Relaxed structures: Ti4NbAl2C3

The amount of V in Ti4NbAl2C3 was varied, by putting it in place of one Ti atom (site 3 of 4) in cells of 40 and 10 atoms. In each cell the atoms and the lattice relaxed.

V substituting for Ti (site 3 of 4) in Ti4NbAl2C3 (R3m), 6.25% V, relaxed in PBEsol:
{"group": "R3m", "cell": {"a": 6.105, "c": 48.131}, "sites": [["Al", "3a", 0, 0, 0.4041], ["Al", "3a", 0, 0, 0.5971], ["Al", "9b", 0.0086, 0.5043, 0.4032], ["Al", "9b", 0.1671, 0.3342, 0.9305], ["C", "3a", 0, 0, 0.0007], ["C", "3a", 0, 0, 0.139], ["C", "3a", 0, 0, 0.8585], ["C", "9b", 0.0004, 0.5002, 0.1392], ["C", "9b", 0.1667, 0.3334, 0.1918], ["C", "9b", 0.1688, 0.3377, 0.3343], ["Nb", "3a", 0, 0, 0.2167], ["Nb", "9b", 0.1667, 0.3334, 0.5501], ["Ti", "3a", 0, 0, 0.3108], ["Ti", "3a", 0, 0, 0.4994], ["Ti", "3a", 0, 0, 0.784], ["Ti", "9b", 0.0004, 0.5002, 0.3104], ["Ti", "9b", 0.0005, 0.5003, 0.691], ["Ti", "9b", 0.1668, 0.3335, 0.8328], ["Ti", "9b", 0.1668, 0.3337, 0.117], ["V", "3a", 0, 0, 0.6892]]}

V substituting for Ti (site 3 of 4) in Ti4NbAl2C3 (R3m), 25% V, relaxed in PBEsol:
10
Lattice="1.5129 2.6204 0 -1.5129 2.6204 0 0 -1.7469 15.9563" pbc="T T T"
C 0 0 0.112
V 0 3.494 1.162
Al 0 1.747 3.287
Ti 0 3.494 5.548
C 0 0 6.627
Ti 0 1.747 7.934
C 0 3.494 9.173
Nb 0 0 10.394
Al 0 1.747 12.657
Ti 0 0 14.911
